Relaxed structures: AlIn3N4

In AlIn3N4, every N atom was replaced by P, As or Sb. Each began in the structure of AlIn3N4, and the atoms and the lattice relaxed within its symmetry.

AlIn3P4 (Cm), relaxed in LDA (VASP):
{"group": "Cm", "cell": {"a": 15.017, "b": 4.046, "c": 6.998, "beta": 117.67}, "sites": [["Al", "2a", 0.4997, 0, 0.8348], ["In", "2a", 0.2471, 0, 0.9149], ["In", "2a", 0.2547, 0.5, 0.4205], ["In", "2a", 0.4997, 0.5, 0.3308], ["P", "2a", 0.1788, 0.5, 0.0152], ["P", "2a", 0.188, 0, 0.5188], ["P", "2a", 0.4369, 0, 0.0899], ["P", "2a", 0.4452, 0.5, 0.6251]]}

AlIn3As4 (Cm), relaxed in LDA (VASP):
{"group": "Cm", "cell": {"a": 15.545, "b": 4.189, "c": 7.241, "beta": 117.66}, "sites": [["Al", "2a", 0.4998, 0, 0.8348], ["As", "2a", 0.1792, 0.5, 0.0155], ["As", "2a", 0.1879, 0, 0.5185], ["As", "2a", 0.4368, 0, 0.0906], ["As", "2a", 0.445, 0.5, 0.6245], ["In", "2a", 0.2471, 0, 0.9148], ["In", "2a", 0.2547, 0.5, 0.4205], ["In", "2a", 0.4996, 0.5, 0.3308]]}

AlIn3Sb4 (Cm), relaxed in LDA (VASP):
{"group": "Cm", "cell": {"a": 16.705, "b": 4.499, "c": 7.772, "beta": 117.66}, "sites": [["Al", "2a", 0.4998, 0, 0.8345], ["In", "2a", 0.2478, 0, 0.9153], ["In", "2a", 0.2539, 0.5, 0.4197], ["In", "2a", 0.4997, 0.5, 0.3316], ["Sb", "2a", 0.1809, 0.5, 0.0163], ["Sb", "2a", 0.1878, 0, 0.5186], ["Sb", "2a", 0.4368, 0, 0.0938], ["Sb", "2a", 0.4434, 0.5, 0.6203]]}
